Relaxed structures: Rh2Si

Films of Rh2Si were cut with (001), (010) or (100) faces. Each has the bulk's composition, and bare surfaces. The in-plane lattice was held at the bulk's, and all atoms relaxed.

Rh2Si (Pnma), relaxed in r2SCAN:
{"group": "Pnma", "cell": {"a": 5.453, "b": 3.922, "c": 7.368}, "sites": [["Rh", "4c", 0.0264, 0.25, 0.804], ["Rh", "4c", 0.1588, 0.25, 0.4301], ["Si", "4c", 0.2234, 0.25, 0.1065]]}

Rh2Si (Pnma), relaxed in PBEsol:
{"group": "Pnma", "cell": {"a": 5.351, "b": 3.924, "c": 7.401}, "sites": [["Rh", "4c", 0.0262, 0.25, 0.799], ["Rh", "4c", 0.1623, 0.25, 0.4304], ["Si", "4c", 0.2164, 0.25, 0.1046]]}

The (001) surface of Rh2Si (Pnma), 11.1 Å film, relaxed in r2SCAN:
18
Lattice="5.4563 0 0 0 3.9214 0 0 0 23.0785" pbc="T T F"
Rh 4.566 2.941 6.638
Si 1.456 2.941 6.899
Rh 2.798 0.98 7.408
Rh 0.176 0.98 8.208
Si 4.271 2.941 8.92
Rh 1.879 2.941 9.213
Rh 3.629 0.98 10.189
Si 1.239 0.98 10.482
Rh 5.343 2.941 11.141
Rh 2.615 2.941 11.937
Si 3.967 0.98 12.597
Rh 0.901 0.98 12.89
Rh 4.607 2.941 13.866
Si 1.542 2.941 14.159
Rh 2.904 0.98 14.871
Rh 0.069 0.98 15.67
Si 4.184 2.941 16.18
Rh 1.838 2.941 16.441

The (001) surface of Rh2Si (Pnma), 11.1 Å film, relaxed in PBEsol:
18
Lattice="5.3506 0 0 0 3.924 0 0 0 23.0785" pbc="T T F"
Rh 4.464 2.943 6.621
Si 1.475 2.943 6.867
Rh 2.775 0.981 7.443
Rh 0.17 0.981 8.155
Si 4.211 2.943 8.915
Rh 1.815 2.943 9.208
Rh 3.565 0.981 10.183
Si 1.167 0.981 10.465
Rh 5.224 2.943 11.175
Rh 2.549 2.943 11.904
Si 3.842 0.981 12.614
Rh 0.889 0.981 12.896
Rh 4.49 2.943 13.87
Si 1.536 2.943 14.164
Rh 2.845 0.981 14.924
Rh 0.1 0.981 15.635
Si 4.15 2.943 16.212
Rh 1.788 2.943 16.458

The (010) surface of Rh2Si (Pnma), 7.8 Å film, relaxed in r2SCAN:
24
Lattice="7.3655 0 0 0 5.4563 0 0 0 18.8837" pbc="T T F"
Si 4.352 1.537 6.542
Rh 6.714 1.894 6.456
Si 6.696 4.266 6.542
Rh 4.334 4.622 6.456
Rh 2.248 2.595 6.591
Rh 1.434 5.323 6.591
Si 0.751 1.232 8.379
Si 2.931 3.96 8.379
Rh 5.93 0.119 8.482
Rh 3.182 0.865 8.507
Rh 5.118 2.847 8.482
Rh 0.501 3.593 8.507
Rh 6.865 1.863 10.376
Rh 2.247 2.609 10.401
Rh 4.183 4.591 10.376
Rh 1.436 5.337 10.401
Si 4.434 1.496 10.505
Si 6.614 4.224 10.505
Rh 5.931 0.134 12.293
Si 0.669 1.191 12.341
Rh 5.117 2.862 12.293
Si 3.013 3.919 12.341
Rh 3.031 0.834 12.427
Rh 0.651 3.563 12.427

The (010) surface of Rh2Si (Pnma), 7.8 Å film, relaxed in PBEsol:
24
Lattice="7.4005 0 0 0 5.3506 0 0 0 18.8837" pbc="T T F"
Si 4.359 1.555 6.529
Rh 6.755 1.826 6.479
Si 6.742 4.23 6.529
Rh 4.346 4.501 6.479
Rh 2.213 2.55 6.575
Rh 1.488 5.225 6.575
Si 0.748 1.171 8.39
Si 2.952 3.846 8.39
Rh 5.919 0.118 8.491
Rh 3.201 0.863 8.497
Rh 5.182 2.794 8.491
Rh 0.499 3.539 8.497
Rh 6.901 1.812 10.386
Rh 2.219 2.557 10.393
Rh 4.199 4.487 10.386
Rh 1.482 5.232 10.393
Si 4.448 1.504 10.494
Si 6.652 4.179 10.494
Rh 5.913 0.125 12.309
Rh 5.188 2.801 12.309
Rh 3.055 0.849 12.404
Si 0.659 1.12 12.355
Rh 0.645 3.524 12.404
Si 3.042 3.796 12.355

The (100) surface of Rh2Si (Pnma), 10.7 Å film, relaxed in r2SCAN:
24
Lattice="3.9214 0 0 0 7.3655 0 0 0 23.4117" pbc="T T F"
Rh 0.98 5.854 6.581
Rh 0.98 3.149 7.148
Si 0.98 0.782 7.481
Si 2.941 4.54 7.542
Rh 2.941 6.898 8.159
Rh 2.941 2.229 8.807
Rh 0.98 5.097 9.113
Rh 0.98 0.5 9.856
Si 0.98 2.897 10.173
Si 2.941 6.565 10.514
Rh 2.941 4.193 10.857
Rh 2.941 1.443 11.545
Rh 0.98 5.923 11.867
Rh 0.98 3.173 12.554
Si 0.98 0.801 12.898
Si 2.941 4.469 13.239
Rh 2.941 6.866 13.555
Rh 2.941 2.269 14.298
Rh 0.98 5.137 14.605
Rh 0.98 0.467 15.253
Si 0.98 2.826 15.87
Si 2.941 6.583 15.931
Rh 2.941 4.217 16.263
Rh 2.941 1.512 16.83

The (100) surface of Rh2Si (Pnma), 10.7 Å film, relaxed in PBEsol:
24
Lattice="3.924 0 0 0 7.4005 0 0 0 23.4117" pbc="T T F"
Rh 0.981 5.913 6.674
Rh 0.981 3.212 7.344
Si 0.981 0.808 7.55
Si 2.943 4.616 7.61
Rh 2.943 6.954 8.244
Rh 2.943 2.182 8.869
Rh 0.981 5.217 9.189
Rh 0.981 0.516 9.938
Si 0.981 2.964 10.12
Si 2.943 6.609 10.593
Rh 2.943 4.212 10.862
Rh 2.943 1.501 11.549
Rh 0.981 5.9 11.863
Rh 0.981 3.188 12.549
Si 0.981 0.792 12.819
Si 2.943 4.437 13.292
Rh 2.943 6.885 13.473
Rh 2.943 2.184 14.223
Rh 0.981 5.218 14.543
Rh 0.981 0.447 15.168
Si 0.981 2.785 15.802
Si 2.943 6.592 15.862
Rh 2.943 4.189 16.068
Rh 2.943 1.487 16.738
